Relaxed structures: Li7TaO6

In Li7TaO6, one Ta atom in 4 was replaced by Ge, Re or Ir. All runs used one cell of 56 atoms, in which the atoms and the lattice relaxed.

Ge substituting for Ta in Li7TaO6 (R3), 1 in 4, spin-polarized, relaxed in r2SCAN:
{"group": "R3", "cell": {"a": 11.014, "c": 14.442}, "sites": [["Ge", "3a", 0, 0, 0.3458], ["Li", "3a", 0, 0, 0.9986], ["Li", "9b", 0.0259, 0.8603, 0.1306], ["Li", "9b", 0.0316, 0.6886, 0.8974], ["Li", "9b", 0.0317, 0.1914, 0.8957], ["Li", "9b", 0.0318, 0.3584, 0.1272], ["Li", "9b", 0.1408, 0.0072, 0.5617], ["Li", "9b", 0.1439, 0.6716, 0.1193], ["Li", "9b", 0.1587, 0.4704, 0.9049], ["Li", "9b", 0.1631, 0.139, 0.795], ["Li", "9b", 0.1683, 0.3405, 0.3334], ["O", "9b", 0.0038, 0.6451, 0.4288], ["O", "9b", 0.0039, 0.1421, 0.4242], ["O", "9b", 0.0095, 0.8153, 0.598], ["O", "9b", 0.0099, 0.3144, 0.5969], ["O", "9b", 0.0155, 0.8636, 0.269], ["O", "9b", 0.017, 0.1909, 0.7602], ["O", "9b", 0.1707, 0.4811, 0.7614], ["O", "9b", 0.1765, 0.149, 0.931], ["Ta", "9b", 0.1669, 0.3341, 0.6801]]}

Ge substituting for Ta in Li7TaO6 (R3), 1 in 4, spin-polarized, relaxed in PBEsol:
{"group": "R3", "cell": {"a": 11.033, "c": 14.419}, "sites": [["Ge", "3a", 0, 0, 0.346], ["Li", "3a", 0, 0, 0.9987], ["Li", "9b", 0.0261, 0.8602, 0.1301], ["Li", "9b", 0.0315, 0.6887, 0.8978], ["Li", "9b", 0.0317, 0.358, 0.1267], ["Li", "9b", 0.0317, 0.1916, 0.8962], ["Li", "9b", 0.1406, 0.0069, 0.562], ["Li", "9b", 0.1441, 0.672, 0.1188], ["Li", "9b", 0.159, 0.4701, 0.9053], ["Li", "9b", 0.1631, 0.139, 0.7945], ["Li", "9b", 0.1676, 0.3399, 0.3334], ["O", "9b", 0.0037, 0.6451, 0.4288], ["O", "9b", 0.0042, 0.1429, 0.4243], ["O", "9b", 0.0096, 0.8152, 0.5983], ["O", "9b", 0.01, 0.3145, 0.597], ["O", "9b", 0.0159, 0.8633, 0.2688], ["O", "9b", 0.0172, 0.1909, 0.7602], ["O", "9b", 0.1708, 0.4811, 0.7613], ["O", "9b", 0.1765, 0.149, 0.9311], ["Ta", "9b", 0.1669, 0.334, 0.6801]]}

Re substituting for Ta in Li7TaO6 (R3), 1 in 4, spin-polarized, relaxed in r2SCAN:
{"group": "R3", "cell": {"a": 11.021, "c": 14.538}, "sites": [["Li", "3a", 0, 0, 0.999], ["Li", "9b", 0.0275, 0.8586, 0.1283], ["Li", "9b", 0.0296, 0.3577, 0.1279], ["Li", "9b", 0.0307, 0.6896, 0.8962], ["Li", "9b", 0.0317, 0.1909, 0.8965], ["Li", "9b", 0.1427, 0.669, 0.1245], ["Li", "9b", 0.1431, 0.0086, 0.563], ["Li", "9b", 0.1587, 0.4702, 0.9006], ["Li", "9b", 0.163, 0.1385, 0.7949], ["Li", "9b", 0.1684, 0.8309, 0.3331], ["O", "9b", 0.0016, 0.1443, 0.4276], ["O", "9b", 0.0056, 0.6476, 0.4274], ["O", "9b", 0.0096, 0.315, 0.598], ["O", "9b", 0.0105, 0.8161, 0.5978], ["O", "9b", 0.0153, 0.8603, 0.2653], ["O", "9b", 0.0185, 0.191, 0.7608], ["O", "9b", 0.1717, 0.4808, 0.7612], ["O", "9b", 0.1768, 0.1489, 0.9312], ["Re", "3a", 0, 0, 0.3464], ["Ta", "9b", 0.1665, 0.3335, 0.6801]]}

Re substituting for Ta in Li7TaO6 (R3), 1 in 4, spin-polarized, relaxed in PBEsol:
{"group": "R3", "cell": {"a": 11.034, "c": 14.511}, "sites": [["Li", "3a", 0, 0, 0.999], ["Li", "9b", 0.0275, 0.8585, 0.128], ["Li", "9b", 0.0299, 0.3576, 0.1274], ["Li", "9b", 0.0308, 0.6897, 0.8966], ["Li", "9b", 0.0317, 0.1913, 0.8969], ["Li", "9b", 0.1427, 0.0083, 0.5632], ["Li", "9b", 0.1428, 0.6692, 0.1238], ["Li", "9b", 0.1588, 0.4702, 0.9013], ["Li", "9b", 0.1628, 0.1384, 0.7947], ["Li", "9b", 0.1691, 0.8305, 0.3332], ["O", "9b", 0.0016, 0.144, 0.4275], ["O", "9b", 0.0056, 0.6476, 0.4274], ["O", "9b", 0.0095, 0.3148, 0.598], ["O", "9b", 0.0105, 0.8161, 0.5979], ["O", "9b", 0.0153, 0.8606, 0.2655], ["O", "9b", 0.0183, 0.1909, 0.7607], ["O", "9b", 0.1717, 0.4808, 0.7611], ["O", "9b", 0.1768, 0.1489, 0.9313], ["Re", "3a", 0, 0, 0.3463], ["Ta", "9b", 0.1665, 0.3334, 0.6801]]}

Ir substituting for Ta in Li7TaO6 (R3), 1 in 4, spin-polarized, relaxed in r2SCAN:
{"group": "R3", "cell": {"a": 11.027, "c": 14.504}, "sites": [["Ir", "3a", 0, 0, 0.3461], ["Li", "3a", 0, 0, 0.9988], ["Li", "9b", 0.0273, 0.8592, 0.1286], ["Li", "9b", 0.0294, 0.3566, 0.1278], ["Li", "9b", 0.0298, 0.6893, 0.8961], ["Li", "9b", 0.0319, 0.1913, 0.8965], ["Li", "9b", 0.1424, 0.0084, 0.5628], ["Li", "9b", 0.1435, 0.6694, 0.1221], ["Li", "9b", 0.1593, 0.4709, 0.903], ["Li", "9b", 0.1628, 0.1384, 0.795], ["Li", "9b", 0.1696, 0.3394, 0.3333], ["O", "9b", 0.0016, 0.145, 0.4272], ["O", "9b", 0.0054, 0.6472, 0.4277], ["O", "9b", 0.0096, 0.3147, 0.5977], ["O", "9b", 0.0105, 0.8162, 0.5977], ["O", "9b", 0.0155, 0.859, 0.266], ["O", "9b", 0.0182, 0.1909, 0.7607], ["O", "9b", 0.1717, 0.4808, 0.7614], ["O", "9b", 0.1768, 0.1487, 0.9312], ["Ta", "9b", 0.1665, 0.3335, 0.6801]]}

Ir substituting for Ta in Li7TaO6 (R3), 1 in 4, spin-polarized, relaxed in PBEsol:
{"group": "R3", "cell": {"a": 11.043, "c": 14.473}, "sites": [["Ir", "3a", 0, 0, 0.346], ["Li", "3a", 0, 0, 0.9987], ["Li", "9b", 0.0272, 0.8591, 0.1283], ["Li", "9b", 0.0299, 0.3567, 0.1273], ["Li", "9b", 0.0301, 0.6895, 0.8967], ["Li", "9b", 0.032, 0.1917, 0.8968], ["Li", "9b", 0.1419, 0.0081, 0.5629], ["Li", "9b", 0.1434, 0.6695, 0.1214], ["Li", "9b", 0.1592, 0.4708, 0.9037], ["Li", "9b", 0.1625, 0.1384, 0.7947], ["Li", "9b", 0.17, 0.3407, 0.3334], ["O", "9b", 0.0015, 0.1448, 0.427], ["O", "9b", 0.0054, 0.647, 0.4277], ["O", "9b", 0.0096, 0.3144, 0.5977], ["O", "9b", 0.0105, 0.8162, 0.5979], ["O", "9b", 0.0155, 0.8591, 0.2662], ["O", "9b", 0.018, 0.1908, 0.7605], ["O", "9b", 0.1715, 0.4808, 0.7612], ["O", "9b", 0.1768, 0.1487, 0.9313], ["Ta", "9b", 0.1665, 0.3335, 0.6801]]}
